Computed properties of Al4ZrTi2O12 (R-3)

Al4ZrTi2O12 was built from La4Ti3O12 (R-3) by replacing La by Al, then replacing 33.3% of the Ti by Zr in an ordered pattern.

The geometry is from HSE06 (VASP, 520 eV cutoff) under symmetry constraints. Single-point runs followed with MS1 (VASP). Values from r2SCAN (VASP) and the machine-learned potential SevenNet-l3i5 follow a separate relaxation.

Computing times, on virtual CPUs of a shared Intel Xeon server
Method | k-points | One run
HSE06 (VASP) | 3×3×3 | 11 min on 16 CPUs
r2SCAN (VASP) | 5×5×5 | 4.9 min on 2 CPUs
MS1 (VASP) | 5×5×5 | 11 min on 1 CPU
mBJ (VASP) | 5×5×5 | 33 min on 1 CPU
SevenNet-l3i5 | n/a | 2 s on 1 CPU
One run is the wall time to compute the 19-atom cell from scratch, at fixed geometry with those k-points, plus any analysis of its bands, orbitals and charges, which differs between methods. Semilocal runs correct the energies, forces and stresses of HSE06 (VASP) for a coarse k-mesh, and a single run's time leaves them out.

MS1 is a meta-GGA “made simple”, with one fitted parameter. MS1 typically makes a semiconductor's gap 0.6 eV too narrow. The HSE06 k-mesh is coarse, which can put its gap about 0.05 eV off.

Band gap (eV): HSE06 gives 4.88, r2SCAN gives 3.57, MS1 gives 3.74
Formation energy (eV/atom): HSE06 gives −3.234, r2SCAN gives −3.389, SevenNet-l3i5 gives −3.027
Volume per atom (Å³): HSE06 gives 9.71, r2SCAN gives 9.77, SevenNet-l3i5 gives 10.04
Bulk modulus (GPa): SevenNet-l3i5 gives 213
Harmonic-mean electron mass (m_e): r2SCAN gives 2.754
Harmonic-mean hole mass (m_e): r2SCAN gives 1.65

In HSE06 the gap is indirect; the valence edge is mainly O p.

At 0 K, SevenNet-l3i5 finds no imaginary vibration at the zone centre. Its HSE06 energy of mixing from Al4Ti3O12 and Al4Zr3O12 in the R-3 structure is −32 meV/atom.

data_Al4ZrTi2O12
_symmetry_space_group_name_H-M 'R-3'
_symmetry_Int_Tables_number 148
_cell_length_a 4.869
_cell_length_b 4.869
_cell_length_c 26.951
_cell_angle_alpha 90
_cell_angle_beta 90
_cell_angle_gamma 120
loop_
_atom_site_label
_atom_site_fract_x
_atom_site_fract_y
_atom_site_fract_z
O1 0.0141 0.3364 0.2864
O2 0.3619 0.0312 0.1269
Zr1 0 0 0
Ti1 0 0 0.4185
Al1 0 0 0.1565
Al2 0 0 0.2535

Zr has 6 O at 2.11 Å; Ti has 6 O at 1.89 to 2.05 Å; Al has 6 O at 1.83 to 2.00 Å.